Relaxed structures: CdHg3Te4

In CdHg3Te4, every Te atom was replaced by S or Se. Each began in the structure of CdHg3Te4, and the atoms and the lattice relaxed within its symmetry.

CdHg3Te4 (R3m), relaxed in LAK (VASP):
{"group": "R3m", "cell": {"a": 4.753, "c": 46.447}, "sites": [["Cd", "3a", 0, 0, 0.7498], ["Hg", "3a", 0, 0, 0], ["Hg", "3a", 0, 0, 0.2499], ["Hg", "3a", 0, 0, 0.4999], ["Te", "3a", 0, 0, 0.0628], ["Te", "3a", 0, 0, 0.3126], ["Te", "3a", 0, 0, 0.5625], ["Te", "3a", 0, 0, 0.8124]]}

CdHg3S4 (R3m), relaxed in LAK (VASP):
{"group": "R3m", "cell": {"a": 4.264, "c": 41.736}, "sites": [["Cd", "3a", 0, 0, 0.7497], ["Hg", "3a", 0, 0, 0.0006], ["Hg", "3a", 0, 0, 0.25], ["Hg", "3a", 0, 0, 0.4996], ["S", "3a", 0, 0, 0.0634], ["S", "3a", 0, 0, 0.3127], ["S", "3a", 0, 0, 0.5622], ["S", "3a", 0, 0, 0.8117]]}

CdHg3Se4 (R3m), relaxed in LAK (VASP):
{"group": "R3m", "cell": {"a": 4.455, "c": 43.574}, "sites": [["Cd", "3a", 0, 0, 0.7496], ["Hg", "3a", 0, 0, 0.0005], ["Hg", "3a", 0, 0, 0.25], ["Hg", "3a", 0, 0, 0.4997], ["Se", "3a", 0, 0, 0.0633], ["Se", "3a", 0, 0, 0.3127], ["Se", "3a", 0, 0, 0.5623], ["Se", "3a", 0, 0, 0.8119]]}
